Relaxed structures: Sr2Zn4InAl3

One point defect at a time was put into Sr2Zn4InAl3: Zn vacancy (site 2 of 3); Sr interstitial. The perfect cell has 30 atoms. Its lattice was held, and the atoms relaxed.

Sr2Zn4InAl3 (P-4m2), relaxed in r2SCAN+D3(BJ)-ATM:
{"group": "P-4m2", "cell": {"a": 4.348, "c": 11.152}, "sites": [["Al", "1d", 0, 0, 0.5], ["Al", "2g", 0, 0.5, 0.8743], ["In", "1c", 0.5, 0.5, 0.5], ["Sr", "2g", 0, 0.5, 0.2419], ["Zn", "1a", 0, 0, 0], ["Zn", "1b", 0.5, 0.5, 0], ["Zn", "2g", 0, 0.5, 0.6458]]}

A neutral Zn vacancy (site 2 of 3) in Sr2Zn4InAl3 (P-4m2), 30-atom cell, relaxed in r2SCAN:
{"group": "C222", "cell": {"a": 6.187, "b": 18.56, "c": 11.19}, "sites": [["Al", "2c", 0, 0.5, 0.5], ["Al", "4h", 0, 0.1653, 0.5], ["Al", "4k", 0.25, 0.25, 0.1274], ["Al", "8l", 0.1884, 0.0651, 0.9055], ["In", "2d", 0, 0, 0.5], ["In", "4h", 0, 0.3361, 0.5], ["Sr", "4k", 0.25, 0.25, 0.761], ["Sr", "8l", 0.2293, 0.4139, 0.2421], ["Zn", "2b", 0, 0.5, 0], ["Zn", "4g", 0, 0.1728, 0], ["Zn", "4g", 0, 0.3369, 0], ["Zn", "4k", 0.25, 0.25, 0.3573], ["Zn", "8l", 0.2357, 0.0808, 0.6551]]}

A neutral Zn vacancy (site 2 of 3) in Sr2Zn4InAl3 (P-4m2), 30-atom cell, relaxed in PBEsol:
{"group": "C222", "cell": {"a": 6.131, "b": 18.393, "c": 11.113}, "sites": [["Al", "2c", 0, 0.5, 0.5], ["Al", "4h", 0, 0.165, 0.5], ["Al", "4k", 0.25, 0.25, 0.1269], ["Al", "8l", 0.184, 0.0635, 0.9039], ["In", "2d", 0, 0, 0.5], ["In", "4h", 0, 0.3363, 0.5], ["Sr", "4k", 0.25, 0.25, 0.7615], ["Sr", "8l", 0.2284, 0.4136, 0.2428], ["Zn", "2b", 0, 0.5, 0], ["Zn", "4g", 0, 0.1723, 0], ["Zn", "4g", 0, 0.3391, 0], ["Zn", "4k", 0.25, 0.25, 0.3568], ["Zn", "8l", 0.2356, 0.0808, 0.6575]]}

A neutral Zn vacancy (site 2 of 3) in Sr2Zn4InAl3 (P-4m2), 30-atom cell, relaxed in r2SCAN+D3(BJ)-ATM:
{"group": "C222", "cell": {"a": 6.15, "b": 18.449, "c": 11.152}, "sites": [["Al", "2c", 0, 0.5, 0.5], ["Al", "4h", 0, 0.1652, 0.5], ["Al", "4k", 0.25, 0.25, 0.1278], ["Al", "8l", 0.1875, 0.0649, 0.9053], ["In", "2d", 0, 0, 0.5], ["In", "4h", 0, 0.3362, 0.5], ["Sr", "4k", 0.25, 0.25, 0.7609], ["Sr", "8l", 0.2287, 0.4139, 0.2422], ["Zn", "2b", 0, 0.5, 0], ["Zn", "4g", 0, 0.173, 0], ["Zn", "4g", 0, 0.3371, 0], ["Zn", "4k", 0.25, 0.25, 0.3572], ["Zn", "8l", 0.2354, 0.0807, 0.6558]]}

A neutral Sr interstitial in Sr2Zn4InAl3 (P-4m2), 30-atom cell, relaxed in r2SCAN:
31
Lattice="4.3746 -4.3746 0 -4.3746 -8.7492 0 0 0 -11.1903" pbc="T T T"
Zn -2.015 -10.718 -11.141
Zn 3.366 -4.221 -11.111
Sr -1.627 -5.793 -10.538
Al 1.19 -7.717 -9.655
Al 1.634 -4.986 -9.538
Al -1.58 -8.743 -9.4
Sr 0.065 -2.161 -8.579
Sr 0.034 -11.164 -8.375
Sr -0.176 -6.334 -7.501
Zn 1.975 -8.63 -7.297
Zn 2.208 -4.359 -7.132
Zn -2.143 -8.713 -7.006
In -2.105 -10.925 -5.582
Al -4.344 -8.709 -5.592
In 2.387 -6.543 -5.553
Al 0.052 -8.764 -5.486
In -2.351 -6.409 -5.459
Al 0.065 -4.082 -5.448
Zn 0.086 -6.421 -4.125
Zn -0.001 -10.896 -3.855
Zn 0.138 -1.992 -3.909
Sr -2 -8.604 -3.002
Sr 2.263 -4.249 -2.892
Sr -2.049 -4.271 -2.754
Al 0.321 -6.399 -1.607
Al 0.142 -10.977 -1.354
Al 0.258 -1.714 -1.442
Zn -0.153 -8.656 -0.401
Zn 2.536 -6.657 -0.26
Zn 0.445 -3.935 -0.297
Zn -2.997 -8.424 -0.152

A neutral Sr interstitial in Sr2Zn4InAl3 (P-4m2), 30-atom cell, relaxed in PBEsol:
31
Lattice="4.3351 -4.3351 0 -4.3353 -8.6704 0 0 0 -11.1126" pbc="T T T"
Zn 2.235 -2.295 -10.876
Zn 3.904 -4.204 -10.739
Sr -1.764 -5.91 -10.301
Al 1.594 -7.533 -9.789
Al 1.714 -4.726 -9.619
Al -2.222 -8.858 -9.341
Sr -0.041 -2.205 -8.356
Sr -0.093 -10.853 -8.23
Sr -0.09 -6.427 -7.676
Zn 2.1 -8.557 -7.309
Zn 2.154 -4.338 -7.139
Zn -2.188 -8.587 -6.913
In -2.122 -10.866 -5.556
Al -0.045 -12.938 -5.53
Al 0.119 -8.639 -5.507
In 2.292 -6.475 -5.494
In -2.226 -6.273 -5.48
Al 0.012 -4.168 -5.461
Zn 0.091 -6.351 -3.987
Zn 0.031 -10.788 -3.866
Zn 0.096 -2.038 -3.929
Sr -1.961 -8.531 -3.225
Sr 2.254 -4.2 -2.753
Sr -2.11 -4.223 -2.65
Al 0.463 -1.708 -1.522
Al 0.216 -6.315 -1.433
Al 0.059 -10.808 -1.317
Zn -2.605 -8.336 -0.559
Zn 2.611 -6.284 -0.465
Zn 0.043 -3.857 -0.224
Zn -0.188 -8.627 -0.04

A neutral Sr interstitial in Sr2Zn4InAl3 (P-4m2), 30-atom cell, relaxed in r2SCAN+D3(BJ)-ATM:
31
Lattice="4.3484 -4.3484 0 -4.3484 -8.6967 0 0 0 -11.1524" pbc="T T T"
Zn -2.01 -10.665 -11.093
Zn 3.355 -4.201 -11.072
Sr -1.616 -5.763 -10.497
Al 1.193 -7.678 -9.613
Al 1.626 -4.948 -9.505
Al -1.566 -8.698 -9.366
Sr 0.064 -2.143 -8.548
Sr 0.042 -11.095 -8.35
Sr -0.18 -6.291 -7.49
Zn 1.968 -8.575 -7.271
Zn 2.198 -4.327 -7.114
Zn -2.13 -8.659 -6.986
In -2.091 -10.857 -5.563
Al -4.317 -8.654 -5.572
Al 0.052 -8.705 -5.468
In 2.365 -6.497 -5.534
In -2.331 -6.37 -5.44
Al 0.062 -4.063 -5.434
Zn 0.081 -6.382 -4.107
Zn 0.133 -1.983 -3.896
Zn 0.001 -10.833 -3.839
Sr -1.984 -8.555 -2.99
Sr 2.246 -4.222 -2.88
Sr -2.042 -4.246 -2.743
Al 0.31 -6.355 -1.604
Al 0.141 -10.912 -1.35
Al 0.254 -1.706 -1.443
Zn -0.145 -8.602 -0.399
Zn 2.515 -6.621 -0.259
Zn 0.432 -3.913 -0.295
Zn -2.971 -8.376 -0.157
